Relaxed structures: BaGaSiH

In BaGaSiH, every Ba atom was replaced by Ca or Sr. Each began in the structure of BaGaSiH, and the atoms and the lattice relaxed within its symmetry.

BaGaSiH (P3m1), relaxed in PBEsol (VASP):
{"group": "P3m1", "cell": {"a": 4.249, "c": 5.088}, "sites": [["Ba", "1b", "1/3", "2/3", 0.9988], ["Ga", "1a", 0, 0, 0.5383], ["H", "1a", 0, 0, 0.8802], ["Si", "1c", "2/3", "1/3", 0.4563]]}

BaGaSiH (P3m1), relaxed in LDA (Quantum ESPRESSO):
{"group": "P3m1", "cell": {"a": 4.214, "c": 5.044}, "sites": [["Ba", "1b", "1/3", "2/3", 0.9992], ["Ga", "1a", 0, 0, 0.5371], ["H", "1a", 0, 0, 0.8799], ["Si", "1c", "2/3", "1/3", 0.4575]]}

BaGaSiH (P3m1), relaxed in LAK (VASP):
{"group": "P3m1", "cell": {"a": 4.316, "c": 5.359}, "sites": [["Ba", "1b", "1/3", "2/3", 0.0021], ["Ga", "1a", 0, 0, 0.543], ["H", "1a", 0, 0, 0.8708], ["Si", "1c", "2/3", "1/3", 0.4578]]}

BaGaSiH (P3m1), relaxed in PBEsol+D3 (SIESTA):
{"group": "P3m1", "cell": {"a": 4.248, "c": 5.039}, "sites": [["Ba", "1b", "1/3", "2/3", 0.9977], ["Ga", "1a", 0, 0, 0.5386], ["H", "1a", 0, 0, 0.8855], ["Si", "1c", "2/3", "1/3", 0.452]]}

CaGaSiH (P3m1), relaxed in LDA (Quantum ESPRESSO):
{"group": "P3m1", "cell": {"a": 4.014, "c": 4.527}, "sites": [["Ca", "1b", "1/3", "2/3", 0.9833], ["Ga", "1a", 0, 0, 0.5432], ["H", "1a", 0, 0, 0.9264], ["Si", "1c", "2/3", "1/3", 0.4208]]}

CaGaSiH (P3m1), relaxed in PBEsol+D3 (SIESTA):
{"group": "P3m1", "cell": {"a": 4.052, "c": 4.579}, "sites": [["Ca", "1b", "1/3", "2/3", 0.9834], ["Ga", "1a", 0, 0, 0.5458], ["H", "1a", 0, 0, 0.9273], ["Si", "1c", "2/3", "1/3", 0.4172]]}

SrGaSiH (P3m1), relaxed in PBEsol (VASP):
{"group": "P3m1", "cell": {"a": 4.151, "c": 4.848}, "sites": [["Ga", "1a", 0, 0, 0.5411], ["H", "1a", 0, 0, 0.9029], ["Si", "1c", "2/3", "1/3", 0.4389], ["Sr", "1b", "1/3", "2/3", 0.9908]]}

SrGaSiH (P3m1), relaxed in LAK (VASP):
{"group": "P3m1", "cell": {"a": 4.199, "c": 5.069}, "sites": [["Ga", "1a", 0, 0, 0.5454], ["H", "1a", 0, 0, 0.8919], ["Si", "1c", "2/3", "1/3", 0.4406], ["Sr", "1b", "1/3", "2/3", 0.9958]]}

SrGaSiH (P3m1), relaxed in PBEsol+D3 (SIESTA):
{"group": "P3m1", "cell": {"a": 4.147, "c": 4.8}, "sites": [["Ga", "1a", 0, 0, 0.5425], ["H", "1a", 0, 0, 0.9087], ["Si", "1c", "2/3", "1/3", 0.4335], ["Sr", "1b", "1/3", "2/3", 0.9889]]}

SrGaSiH (P3m1), held on the lattice of BaGaSiH, relaxed in PBEsol (VASP):
{"group": "P3m1", "cell": {"a": 4.249, "c": 5.088}, "sites": [["Ga", "1a", 0, 0, 0.5451], ["H", "1a", 0, 0, 0.8934], ["Si", "1c", "2/3", "1/3", 0.4412], ["Sr", "1b", "1/3", "2/3", 0.994]]}

SrGaSiH (P3m1), held on the lattice of BaGaSiH, relaxed in LDA (Quantum ESPRESSO):
{"group": "P3m1", "cell": {"a": 4.214, "c": 5.044}, "sites": [["Ga", "1a", 0, 0, 0.5452], ["H", "1a", 0, 0, 0.8949], ["Si", "1c", "2/3", "1/3", 0.4405], ["Sr", "1b", "1/3", "2/3", 0.993]]}

SrGaSiH (P3m1), held on the lattice of BaGaSiH, relaxed in PBEsol+D3 (SIESTA):
{"group": "P3m1", "cell": {"a": 4.248, "c": 5.04}, "sites": [["Ga", "1a", 0, 0, 0.546], ["H", "1a", 0, 0, 0.8989], ["Si", "1c", "2/3", "1/3", 0.4357], ["Sr", "1b", "1/3", "2/3", 0.993]]}
